Relaxed structures: Sc3InN

A uniaxial stress strained Sc3InN along [001]. Positive strain is tensile. The atoms and the rest of the lattice relaxed, so that the only stress is the imposed one.

Sc3InN (Pm-3m), relaxed in TPSS (VASP):
{"group": "Pm-3m", "cell": {"a": 4.455}, "sites": [["In", "1a", 0, 0, 0], ["N", "1b", 0.5, 0.5, 0.5], ["Sc", "3c", 0, 0.5, 0.5]]}

Sc3InN (Pm-3m), relaxed in mBEEF (VASP):
{"group": "Pm-3m", "cell": {"a": 4.475}, "sites": [["In", "1a", 0, 0, 0], ["N", "1b", 0.5, 0.5, 0.5], ["Sc", "3c", 0, 0.5, 0.5]]}

Sc3InN (Pm-3m), relaxed in vdW-DF-cx (SIESTA):
{"group": "Pm-3m", "cell": {"a": 4.437}, "sites": [["In", "1a", 0, 0, 0], ["N", "1b", 0.5, 0.5, 0.5], ["Sc", "3c", 0, 0.5, 0.5]]}

Sc3InN (Pm-3m), +0.5% uniaxial strain along [001], relaxed in r2SCAN (VASP):
{"group": "P4/mmm", "cell": {"a": 4.459, "c": 4.486}, "sites": [["In", "1a", 0, 0, 0], ["N", "1d", 0.5, 0.5, 0.5], ["Sc", "1c", 0.5, 0.5, 0], ["Sc", "2e", 0, 0.5, 0.5]]}

Sc3InN (Pm-3m), +0.5% uniaxial strain along [001], relaxed in PBEsol (VASP):
{"group": "P4/mmm", "cell": {"a": 4.416, "c": 4.442}, "sites": [["In", "1a", 0, 0, 0], ["N", "1d", 0.5, 0.5, 0.5], ["Sc", "1c", 0.5, 0.5, 0], ["Sc", "2e", 0, 0.5, 0.5]]}

Sc3InN (Pm-3m), +0.5% uniaxial strain along [001], relaxed in mBEEF (VASP):
{"group": "P4/mmm", "cell": {"a": 4.471, "c": 4.498}, "sites": [["In", "1a", 0, 0, 0], ["N", "1d", 0.5, 0.5, 0.5], ["Sc", "1c", 0.5, 0.5, 0], ["Sc", "2e", 0, 0.5, 0.5]]}

Sc3InN (Pm-3m), +0.5% uniaxial strain along [001], relaxed in vdW-DF-cx (SIESTA):
{"group": "P4/mmm", "cell": {"a": 4.433, "c": 4.46}, "sites": [["In", "1a", 0, 0, 0], ["N", "1d", 0.5, 0.5, 0.5], ["Sc", "1c", 0.5, 0.5, 0], ["Sc", "2e", 0, 0.5, 0.5]]}

Sc3InN (Pm-3m), +1% uniaxial strain along [001], relaxed in r2SCAN (VASP):
{"group": "P4/mmm", "cell": {"a": 4.455, "c": 4.508}, "sites": [["In", "1a", 0, 0, 0], ["N", "1d", 0.5, 0.5, 0.5], ["Sc", "1c", 0.5, 0.5, 0], ["Sc", "2e", 0, 0.5, 0.5]]}

Sc3InN (Pm-3m), +1% uniaxial strain along [001], relaxed in PBEsol (VASP):
{"group": "P4/mmm", "cell": {"a": 4.411, "c": 4.464}, "sites": [["In", "1a", 0, 0, 0], ["N", "1d", 0.5, 0.5, 0.5], ["Sc", "1c", 0.5, 0.5, 0], ["Sc", "2e", 0, 0.5, 0.5]]}

Sc3InN (Pm-3m), +1% uniaxial strain along [001], relaxed in mBEEF (VASP):
{"group": "P4/mmm", "cell": {"a": 4.467, "c": 4.52}, "sites": [["In", "1a", 0, 0, 0], ["N", "1d", 0.5, 0.5, 0.5], ["Sc", "1c", 0.5, 0.5, 0], ["Sc", "2e", 0, 0.5, 0.5]]}

Sc3InN (Pm-3m), +1% uniaxial strain along [001], relaxed in vdW-DF-cx (SIESTA):
{"group": "P4/mmm", "cell": {"a": 4.429, "c": 4.482}, "sites": [["In", "1a", 0, 0, 0], ["N", "1d", 0.5, 0.5, 0.5], ["Sc", "1c", 0.5, 0.5, 0], ["Sc", "2e", 0, 0.5, 0.5]]}

Sc3InN (Pm-3m), +1.5% uniaxial strain along [001], relaxed in r2SCAN (VASP):
{"group": "P4/mmm", "cell": {"a": 4.451, "c": 4.53}, "sites": [["In", "1a", 0, 0, 0], ["N", "1d", 0.5, 0.5, 0.5], ["Sc", "1c", 0.5, 0.5, 0], ["Sc", "2e", 0, 0.5, 0.5]]}

Sc3InN (Pm-3m), +1.5% uniaxial strain along [001], relaxed in PBEsol (VASP):
{"group": "P4/mmm", "cell": {"a": 4.407, "c": 4.486}, "sites": [["In", "1a", 0, 0, 0], ["N", "1d", 0.5, 0.5, 0.5], ["Sc", "1c", 0.5, 0.5, 0], ["Sc", "2e", 0, 0.5, 0.5]]}

Sc3InN (Pm-3m), +1.5% uniaxial strain along [001], relaxed in LDA (Quantum ESPRESSO):
{"group": "P4/mmm", "cell": {"a": 4.356, "c": 4.434}, "sites": [["In", "1a", 0, 0, 0], ["N", "1d", 0.5, 0.5, 0.5], ["Sc", "1c", 0.5, 0.5, 0], ["Sc", "2e", 0, 0.5, 0.5]]}

Sc3InN (Pm-3m), +1.5% uniaxial strain along [001], relaxed in TPSS (VASP):
{"group": "P4/mmm", "cell": {"a": 4.442, "c": 4.521}, "sites": [["In", "1a", 0, 0, 0], ["N", "1d", 0.5, 0.5, 0.5], ["Sc", "1c", 0.5, 0.5, 0], ["Sc", "2e", 0, 0.5, 0.5]]}

Sc3InN (Pm-3m), +1.5% uniaxial strain along [001], relaxed in mBEEF (VASP):
{"group": "P4/mmm", "cell": {"a": 4.462, "c": 4.543}, "sites": [["In", "1a", 0, 0, 0], ["N", "1d", 0.5, 0.5, 0.5], ["Sc", "1c", 0.5, 0.5, 0], ["Sc", "2e", 0, 0.5, 0.5]]}

Sc3InN (Pm-3m), +1.5% uniaxial strain along [001], relaxed in vdW-DF-cx (SIESTA):
{"group": "P4/mmm", "cell": {"a": 4.425, "c": 4.504}, "sites": [["In", "1a", 0, 0, 0], ["N", "1d", 0.5, 0.5, 0.5], ["Sc", "1c", 0.5, 0.5, 0], ["Sc", "2e", 0, 0.5, 0.5]]}

Sc3InN (Pm-3m), +1.5% uniaxial strain along [001], other dimensions held, relaxed in r2SCAN (VASP):
{"group": "P4/mmm", "cell": {"a": 4.463, "c": 4.53}, "sites": [["In", "1a", 0, 0, 0], ["N", "1d", 0.5, 0.5, 0.5], ["Sc", "1c", 0.5, 0.5, 0], ["Sc", "2e", 0, 0.5, 0.5]]}

Sc3InN (Pm-3m), +1.5% uniaxial strain along [001], other dimensions held, relaxed in PBEsol (VASP):
{"group": "P4/mmm", "cell": {"a": 4.42, "c": 4.486}, "sites": [["In", "1a", 0, 0, 0], ["N", "1d", 0.5, 0.5, 0.5], ["Sc", "1c", 0.5, 0.5, 0], ["Sc", "2e", 0, 0.5, 0.5]]}

Sc3InN (Pm-3m), +1.5% uniaxial strain along [001], other dimensions held, relaxed in mBEEF (VASP):
{"group": "P4/mmm", "cell": {"a": 4.475, "c": 4.543}, "sites": [["In", "1a", 0, 0, 0], ["N", "1d", 0.5, 0.5, 0.5], ["Sc", "1c", 0.5, 0.5, 0], ["Sc", "2e", 0, 0.5, 0.5]]}

Sc3InN (Pm-3m), +1.5% uniaxial strain along [001], other dimensions held, relaxed in vdW-DF-cx (SIESTA):
{"group": "P4/mmm", "cell": {"a": 4.437, "c": 4.504}, "sites": [["In", "1a", 0, 0, 0], ["N", "1d", 0.5, 0.5, 0.5], ["Sc", "1c", 0.5, 0.5, 0], ["Sc", "2e", 0, 0.5, 0.5]]}
